HgPb3Te4 (Pm-3m)

This crystal was built from PbTe (Fm-3m) by replacing 25% of the Pb by Hg in an ordered pattern.

How was it computed?
r2SCAN: meta-GGA DFT (VASP), gave the structure
PBEsol: plane-wave DFT (VASP), relaxed for itself
PET-OMat-S: machine-learned potential, relaxed for itself

Computing times, on virtual CPUs of a shared Intel Xeon server
Method | k-points | One run
r2SCAN (VASP) | 6×6×6 | 3.7 min on 1 CPU
PBEsol (VASP) | 6×6×6 | 1.7 min on 1 CPU
MS2 (VASP) | 6×6×6 | 2.7 min on 2 CPUs
HSE06 (VASP) | 3×3×3 | 4.5 min on 4 CPUs
PET-OMat-S | n/a | under 1 s on 1 CPU
One run is the wall time to compute the 8-atom cell from scratch, at fixed geometry with those k-points, plus any analysis of its bands, orbitals and charges, which differs between methods.

A machine-learned potential finds that this structure, once disturbed, distorts and gains at least 28 meV per atom. The density of states is a broadened average over interpolated bands, and can be 20% or more from the value at the Fermi level itself.

Where are the atoms?
The crystal is cubic (Pm-3m). Its primitive cell in extended XYZ format, in Å:
8
Lattice="-6.4379 0 0 0 0 6.4379 0 6.4379 0" pbc="T T T"
Te -3.219 3.219 3.219
Te -3.219 0 0
Te 0 0 3.219
Te 0 3.219 0
Hg 0 0 0
Pb 0 3.219 3.219
Pb -3.219 3.219 0
Pb -3.219 0 3.219

What does the calculation predict?
Property | Method and value
Formation energy (eV/atom) | r2SCAN gives −0.364, PBEsol gives −0.262, PET-OMat-S gives −0.287
Volume per atom (Å³) | r2SCAN gives 33.35, PBEsol gives 31.92, PET-OMat-S gives 34.01
Bulk modulus (GPa) | r2SCAN gives 42, PBEsol gives 46, PET-OMat-S gives 38
Density of states within 0.4 eV of E_F (states/eV per atom) | r2SCAN gives 0.39, PBEsol gives 0.41

It has no band gap in r2SCAN, and the states at the Fermi level are mainly Te p. With 7×7×7 k-points in place of 6×6×6, r2SCAN gives a density of states within 0.4 eV of E_F of 0.31 states/eV per atom.

What is known of its stability?
At 0 K, local-orbital LDA in the program SIESTA finds a vibration that is very soft or unstable.